Relaxed structures: In3Ga2P4As

In In3Ga2P4As, one P atom in 12 (site 2 of 4) was replaced by Si or Te. All runs used one cell of 30 atoms, in which the atoms and the lattice relaxed.

In3Ga2P4As (Cm), relaxed in PBE (VASP):
{"group": "Cm", "cell": {"a": 7.132, "b": 4.12, "c": 17.059, "beta": 98.02}, "sites": [["As", "2a", 0.0463, 0, 0.1394], ["Ga", "2a", 0.2009, 0, 0.6028], ["Ga", "2a", 0.4976, 0.5, 0.9923], ["In", "2a", 0.0994, 0.5, 0.7977], ["In", "2a", 0.3025, 0.5, 0.4079], ["In", "2a", 0.4006, 0, 0.2018], ["P", "2a", 0.1503, 0.5, 0.9506], ["P", "2a", 0.248, 0, 0.7438], ["P", "2a", 0.3535, 0.5, 0.5605], ["P", "2a", 0.4509, 0, 0.3532]]}

Si substituting for P (site 2 of 4) in In3Ga2P4As (Cm), 1 in 12, spin-polarized, relaxed in PBE (VASP):
30
Lattice="-0.0014 -7.1318 -0.0098 -6.1756 -3.5671 0.0098 2.0984 -1.2115 -16.9197" pbc="T T T"
Ga -2.021 -8.341 -16.786
Ga -4.079 -4.777 -16.784
Ga 0.036 -4.778 -16.786
P -4.078 -9.537 -16.081
P -2.022 -5.965 -16.074
P 0.043 -2.399 -16.081
In -4.084 -9.542 -13.486
In -2.035 -5.958 -13.478
In 0.045 -2.391 -13.486
P -4.081 -7.172 -12.582
P 0.026 -7.147 -12.584
P -2.006 -3.578 -12.582
Ga -4.097 -7.139 -10.17
Ga 0.018 -7.143 -10.167
Ga -2.043 -3.581 -10.17
P -2.036 -8.335 -9.509
Si -4.09 -4.771 -9.492
P 0.024 -4.768 -9.509
In -2.046 -8.331 -6.931
In -4.11 -4.759 -6.911
In 0.015 -4.762 -6.931
P -4.101 -9.514 -5.966
P -2.039 -5.955 -5.977
P 0.012 -2.39 -5.966
In -4.116 -9.498 -3.427
In -2.052 -5.948 -3.435
In -0.009 -2.385 -3.427
As -4.111 -7.126 -2.352
As 0.011 -7.139 -2.369
As -2.061 -3.575 -2.352

Te substituting for P (site 2 of 4) in In3Ga2P4As (Cm), 1 in 12, relaxed in PBE (VASP):
30
Lattice="0.0086 -7.244 -0.0017 -6.2778 -3.6145 0.0017 2.1022 -1.2137 -16.9057" pbc="T T T"
Ga -2.074 -8.452 -16.761
Ga -4.173 -4.83 -16.766
Ga 0.013 -4.837 -16.761
P -4.172 -9.663 -16.109
P -2.08 -6.038 -16.107
P 0.013 -2.414 -16.109
In -4.176 -9.66 -13.529
In -2.084 -6.036 -13.529
In 0.009 -2.411 -13.529
P -4.178 -7.256 -12.642
P -0.005 -7.236 -12.635
P -2.075 -3.612 -12.642
Ga -4.169 -7.528 -10.292
Ga -0.22 -7.112 -10.28
Ga -1.834 -3.484 -10.292
P -2.082 -8.451 -9.467
Te -4.167 -4.833 -9.5
P 0.009 -4.83 -9.467
In -2.084 -8.449 -6.853
In 0.006 -4.829 -6.853
In -4.178 -4.827 -6.617
P -4.177 -9.618 -5.933
P -2.055 -6.052 -5.932
P -0.028 -2.432 -5.933
In -4.176 -9.633 -3.341
In -2.07 -6.044 -3.34
In -0.015 -2.425 -3.341
As -4.182 -7.224 -2.351
As 0.019 -7.25 -2.359
As -2.104 -3.625 -2.351
